Fe9SnSi2 (Immm)

Fe9SnSi2 was modelled from Fe3Ge (Fm-3m) by replacing Ge by Sn, then replacing 66.7% of the Sn by Si in an ordered pattern.

How was it computed?
Structure relaxed by PBEsol in our DFT code. Relaxed separately: the machine-learned potential MACE-MPA-0 and r2SCAN (our DFT code).

Computing times, on virtual CPUs of a shared AMD EPYC server
Method | k-points | One run
PBEsol (our DFT code) | 8×8×8 | 1.8 min on 2 CPUs
r2SCAN (our DFT code) | 8×8×8 | 72 s on 2 CPUs
MVS (VASP) | 8×8×8 | not given
MACE-MPA-0 | n/a | under 1 s on 1 CPU
PBEsol+DMFT (w2dynamics) | 10×10×10 | not given
One run is the wall time to compute the 12-atom cell from scratch, at fixed geometry with those k-points, plus any analysis of its bands, orbitals and charges, which differs between methods. DMFT's k-points and times are for primitive cells, which can have fewer atoms, and one run covers its bands and all the iterations of its loop.

The density of states is a broadened average over interpolated bands, and can be 20% or more from the value at the Fermi level itself. Bulk Fe9SnSi2 was computed with parallel spins. At its relaxed geometry under PBEsol, one antiparallel start ends about 40 meV per magnetic atom higher, and no other order was tried.

Where are the atoms?
data_Fe9SnSi2
_symmetry_space_group_name_H-M 'Immm'
_symmetry_Int_Tables_number 71
_cell_length_a 3.986
_cell_length_b 5.706
_cell_length_c 11.943
_cell_angle_alpha 90
_cell_angle_beta 90
_cell_angle_gamma 90
loop_
_atom_site_label
_atom_site_fract_x
_atom_site_fract_y
_atom_site_fract_z
Fe1 0 0 0.1653
Fe2 0 0 0.5
Fe3 0 0.2394 0.3272
Fe4 0 0.2736 0
Sn1 0.5 0 0
Si1 0 0.5 0.1693

What is known of its stability?
At 0 K, PBEsol finds no imaginary vibration at the zone centre. Its PBEsol energy of mixing from Fe3Sn and Fe3Si in the Fm-3m structure is +27 meV/atom.

What does the calculation predict?
Formation energy (eV/atom): PBEsol gives −0.211, MACE-MPA-0 gives −0.155
Spin moment per atom (μB): PBEsol gives 1.27, r2SCAN gives 1.77
Volume per atom (Å³): PBEsol gives 11.32, MACE-MPA-0 gives 12.02
Bulk modulus (GPa): PBEsol gives 219, MACE-MPA-0 gives 187
Density of states within 0.4 eV of E_F (states/eV per atom): PBEsol gives 0.91, r2SCAN gives 0.68

It has no band gap in PBEsol, and the states at the Fermi level are mainly Fe d. The hybrid HSE06 in our DFT code has no result, as it relaxes the crystal to another structure. Dynamical mean-field theory (PBEsol+DMFT in w2dynamics; U = 6.6 eV and J = 0.82 eV on Fe d) describes the paramagnet at 600 K. Such results depend on U and J. The paramagnet is a bad metal, in which d electrons of Fe scatter too strongly to form quasiparticles, so it has no mass enhancement. It has unscreened d moments of up to 2.3 μB.